Relaxed structures: Ba2OI2

The amount of Te in Ba2OI2 was varied, by putting it in place of one I atom in cells of 20 and 10 atoms. In each cell the atoms and the lattice relaxed.

Te substituting for I in Ba2OI2 (Ibam), 12.5% Te, spin-polarized, relaxed in PBE (VASP):
20
Lattice="7.0341 -3.9357 3.4793 -6.9864 -3.8851 3.4379 0.0081 -7.6681 -6.7459" pbc="T T T"
I -4.861 -10.328 -3.334
I -2.08 -6.472 -3.315
Ba -1.211 -10.193 -3.238
Te 2.08 -8.746 -3.113
O 0 -11.671 -1.582
O 0.048 -3.822 -1.647
I 2.084 -6.742 -0.137
Ba -5.655 -9.051 0.033
Ba -1.248 -5.185 0.037
Ba 1.286 -2.438 0.022
Ba -1.313 -12.998 0.144
Ba 1.342 -10.372 0.114
I -2.004 -8.9 0.119
Ba 5.739 -6.455 0.091
O 0.104 -3.863 1.748
O 0.011 -11.665 1.84
I 2.132 -8.963 3.481
I -2.112 -6.586 3.479
Ba 1.302 -5.271 3.471
I 4.914 -5.17 3.499

Te substituting for I in Ba2OI2 (Ibam), 25% Te, spin-polarized, relaxed in PBE (VASP):
10
Lattice="0 0 6.8055 0.0461 -7.7832 0 6.9741 3.8487 3.4028" pbc="T T T"
O 0.037 -3.918 1.691
Ba 1.363 -5.218 3.403
Ba 5.67 -1.43 3.403
Te 2.067 -0.982 3.403
I 4.941 2.675 3.403
O 0.037 -3.918 5.115
I 4.87 -2.698 6.806
Ba 1.286 -2.576 6.806
I 2.067 1.009 6.806
Ba 5.742 1.318 6.806
